NaFe2BiO6 (R3)

The starting structure is a calculated one from the Alexandria database (agm002175007).

Method
The geometry is from r2SCAN (VASP, 520 eV cutoff) under symmetry constraints. Single-point runs followed with the hybrid HSE06 (VASP). Values from PBEsol (VASP) follow a separate relaxation.

Computing times, on virtual CPUs of a shared AMD EPYC server
Method | k-points | One run
r2SCAN (VASP) | 8×8×8 | not given
r2SCAN (GPAW) | 8×8×8 | 15 min on 8 CPUs
PBEsol (VASP) | 8×8×8 | not given
LAK (VASP) | 8×8×8 | not given
HLE17 (VASP) | 8×8×8 | not given
HSE06 (VASP) | 4×4×4 | not given
One run is the wall time to compute the 10-atom cell from scratch, at fixed geometry with those k-points, plus any analysis of its bands, orbitals and charges, which differs between methods.

Spin-orbit coupling is left out of the properties listed below, though the crystal holds Bi. The density of states is a broadened average over interpolated bands, and can be 20% or more from the value at the Fermi level itself. The spins were started parallel.

Structure
The crystal is trigonal (R3). Its primitive cell in POSCAR format:
NaFe2BiO6
1.0
2.6893 1.5526 4.3523
-2.6893 1.5526 4.3523
0 -3.1053 4.3523
O Na Fe Bi
6 1 2 1
Direct
0.9044 0.0226 0.4736
0.0226 0.4736 0.9044
0.4736 0.9044 0.0226
0.5327 0.4119 0.9468
0.4119 0.9468 0.5327
0.9468 0.5327 0.4119
0.9805 0.9805 0.9805
0.7238 0.7238 0.7238
0.2238 0.2238 0.2238
0.4917 0.4917 0.4917

Properties
Property | r2SCAN | HSE06 | PBEsol
Band gap (eV) | 0.05 | 0.42 | 0.00
Formation energy (eV/atom) | −1.469 | n/a | −1.344
Spin moment per atom (μB) | 0.80 | 0.80 | 0.63
Volume per atom (Å³) | 10.90 | n/a | 10.46
Density of states at E_F (states/eV per atom) | n/a | n/a | 0.36

The r2SCAN gap is so narrow that the bands may be crossed or inverted.